Hf4S5SeTe2 (P3m1)

Hf4S5SeTe2 was derived from Mo4S5SeTe2 (P3m1; itself made from MoS2 by substitution) by replacing Mo by Hf.

We optimised the atoms and lattice with plane-wave rev-vdW-DF2 in VASP, keeping the symmetry. We then ran r2SCAN+rVV10 (VASP) on the result.

Computing times, on virtual CPUs of a shared server
Method | k-points | One run
rev-vdW-DF2 (VASP) | 12×12×2 | 4.7 min on 16 CPUs
r2SCAN+rVV10 (VASP) | 12×12×2 | 39 min on 4 CPUs
One run is the wall time to compute the 12-atom cell from scratch, at fixed geometry with those k-points, plus any analysis of its bands, orbitals and charges, which differs between methods.

The density of states is a broadened average over interpolated bands, and can be 20% or more from the value at the Fermi level itself. The formation energy's elemental references include the S8 molecule.

Property | rev-vdW-DF2 | r2SCAN+rVV10
Formation energy (eV/atom) | −1.258 | n/a
Volume per atom (Å³) | 24.06 | n/a
Density of states within 0.4 eV of E_F (states/eV per atom) | 0.40 | 0.31

It has no band gap in rev-vdW-DF2, and the states at the Fermi level are mainly Hf d and Te p.

{"space_group": "P3m1 (No. 156)", "abc_angstrom": [3.599, 3.599, 25.731], "angles": [90, 90, 120], "sites": [["S", "1c", 0.6667, 0.3333, 0.2996], ["S", "1a", 0, 0, 0.1853], ["S", "1a", 0, 0, 0.0653], ["S", "1c", 0.6667, 0.3333, 0.9494], ["S", "1a", 0, 0, 0.5601], ["Se", "1c", 0.6667, 0.3333, 0.8239], ["Hf", "1c", 0.6667, 0.3333, 0.1251], ["Hf", "1a", 0, 0, 0.3546], ["Hf", "1c", 0.6667, 0.3333, 0.6157], ["Hf", "1a", 0, 0, 0.8916], ["Te", "1c", 0.6667, 0.3333, 0.4342], ["Te", "1a", 0, 0, 0.6952]]}